Relaxed structures: CdMnSi

In CdMnSi, every Si atom was replaced by Ge or Sn. Each began in the structure of CdMnSi, and the atoms and the lattice relaxed within its symmetry.

CdMnSi (P4/nmm), spin-polarized, relaxed in r2SCAN:
{"group": "P4/nmm", "origin": 2, "cell": {"a": 3.889, "c": 6.375}, "sites": [["Cd", "2c", 0.25, 0.25, 0.6572], ["Mn", "2a", 0.25, 0.75, 0], ["Si", "2c", 0.25, 0.25, 0.2297]]}

CdMnSi (P4/nmm), spin-polarized, relaxed in PBEsol:
{"group": "P4/nmm", "origin": 2, "cell": {"a": 3.841, "c": 6.214}, "sites": [["Cd", "2c", 0.25, 0.25, 0.6577], ["Mn", "2a", 0.25, 0.75, 0], ["Si", "2c", 0.25, 0.25, 0.2263]]}

CdMnSi (P4/nmm), spin-polarized, relaxed in r2SCAN+rVV10:
{"group": "P4/nmm", "origin": 2, "cell": {"a": 3.872, "c": 6.344}, "sites": [["Cd", "2c", 0.25, 0.25, 0.6578], ["Mn", "2a", 0.25, 0.75, 0], ["Si", "2c", 0.25, 0.25, 0.2307]]}

CdMnSi (P4/nmm), spin-polarized, relaxed in HSE06:
{"group": "P4/nmm", "origin": 2, "cell": {"a": 4.142, "c": 6.498}, "sites": [["Cd", "2c", 0.25, 0.25, 0.6566], ["Mn", "2a", 0.25, 0.75, 0], ["Si", "2c", 0.25, 0.25, 0.2463]]}

CdMnSi (P4/nmm), spin-polarized, relaxed in HSEsol:
{"group": "P4/nmm", "origin": 2, "cell": {"a": 4.086, "c": 6.406}, "sites": [["Cd", "2c", 0.25, 0.25, 0.6602], ["Mn", "2a", 0.25, 0.75, 0], ["Si", "2c", 0.25, 0.25, 0.2483]]}

CdMnGe (P4/nmm), spin-polarized, relaxed in PBEsol:
{"group": "P4/nmm", "origin": 2, "cell": {"a": 3.918, "c": 6.315}, "sites": [["Cd", "2c", 0.25, 0.25, 0.6682], ["Ge", "2c", 0.25, 0.25, 0.238], ["Mn", "2a", 0.25, 0.75, 0]]}

CdMnGe (P4/nmm), spin-polarized, relaxed in r2SCAN+rVV10:
{"group": "P4/nmm", "origin": 2, "cell": {"a": 4.12, "c": 6.355}, "sites": [["Cd", "2c", 0.25, 0.25, 0.6709], ["Ge", "2c", 0.25, 0.25, 0.2462], ["Mn", "2a", 0.25, 0.75, 0]]}

CdMnGe (P4/nmm), spin-polarized, relaxed in HSE06:
{"group": "P4/nmm", "origin": 2, "cell": {"a": 4.217, "c": 6.6}, "sites": [["Cd", "2c", 0.25, 0.25, 0.6625], ["Ge", "2c", 0.25, 0.25, 0.2525], ["Mn", "2a", 0.25, 0.75, 0]]}

CdMnGe (P4/nmm), spin-polarized, relaxed in HSEsol:
{"group": "P4/nmm", "origin": 2, "cell": {"a": 4.156, "c": 6.507}, "sites": [["Cd", "2c", 0.25, 0.25, 0.6657], ["Ge", "2c", 0.25, 0.25, 0.2546], ["Mn", "2a", 0.25, 0.75, 0]]}

CdMnSn (P4/nmm), spin-polarized, not the ground state, relaxed in r2SCAN:
{"group": "P4/nmm", "origin": 2, "cell": {"a": 4.427, "c": 6.612}, "sites": [["Cd", "2c", 0.25, 0.25, 0.7069], ["Mn", "2a", 0.25, 0.75, 0], ["Sn", "2c", 0.25, 0.25, 0.2744]]}

CdMnSn (P4/nmm), spin-polarized, not the ground state, relaxed in PBEsol:
{"group": "P4/nmm", "origin": 2, "cell": {"a": 4.245, "c": 6.508}, "sites": [["Cd", "2c", 0.25, 0.25, 0.7101], ["Mn", "2a", 0.25, 0.75, 0], ["Sn", "2c", 0.25, 0.25, 0.2687]]}

CdMnSn (P4/nmm), spin-polarized, not the ground state, relaxed in r2SCAN+rVV10:
{"group": "P4/nmm", "origin": 2, "cell": {"a": 4.392, "c": 6.586}, "sites": [["Cd", "2c", 0.25, 0.25, 0.7076], ["Mn", "2a", 0.25, 0.75, 0], ["Sn", "2c", 0.25, 0.25, 0.2758]]}

CdMnSn (P4/nmm), spin-polarized, not the ground state, relaxed in HSE06:
{"group": "P4/nmm", "origin": 2, "cell": {"a": 4.459, "c": 6.773}, "sites": [["Cd", "2c", 0.25, 0.25, 0.6983], ["Mn", "2a", 0.25, 0.75, 0], ["Sn", "2c", 0.25, 0.25, 0.2764]]}

CdMnSn (P4/nmm), spin-polarized, not the ground state, relaxed in HSEsol:
{"group": "P4/nmm", "origin": 2, "cell": {"a": 4.391, "c": 6.674}, "sites": [["Cd", "2c", 0.25, 0.25, 0.7019], ["Mn", "2a", 0.25, 0.75, 0], ["Sn", "2c", 0.25, 0.25, 0.279]]}

CdMnGe (P4/nmm), held on the lattice of CdMnSi, spin-polarized, relaxed in PBEsol:
{"group": "P4/nmm", "origin": 2, "cell": {"a": 3.841, "c": 6.214}, "sites": [["Cd", "2c", 0.25, 0.25, 0.6667], ["Ge", "2c", 0.25, 0.25, 0.2405], ["Mn", "2a", 0.25, 0.75, 0]]}

CdMnGe (P4/nmm), held on the lattice of CdMnSi, spin-polarized, relaxed in r2SCAN+rVV10:
{"group": "P4/nmm", "origin": 2, "cell": {"a": 3.872, "c": 6.344}, "sites": [["Cd", "2c", 0.25, 0.25, 0.6657], ["Ge", "2c", 0.25, 0.25, 0.2453], ["Mn", "2a", 0.25, 0.75, 0]]}

CdMnGe (P4/nmm), held on the lattice of CdMnSi, spin-polarized, relaxed in HSE06:
{"group": "P4/nmm", "origin": 2, "cell": {"a": 4.14, "c": 6.501}, "sites": [["Cd", "2c", 0.25, 0.25, 0.6642], ["Ge", "2c", 0.25, 0.25, 0.2545], ["Mn", "2a", 0.25, 0.75, 0]]}

CdMnGe (P4/nmm), held on the lattice of CdMnSi, spin-polarized, relaxed in HSEsol:
{"group": "P4/nmm", "origin": 2, "cell": {"a": 4.085, "c": 6.408}, "sites": [["Cd", "2c", 0.25, 0.25, 0.667], ["Ge", "2c", 0.25, 0.25, 0.2561], ["Mn", "2a", 0.25, 0.75, 0]]}
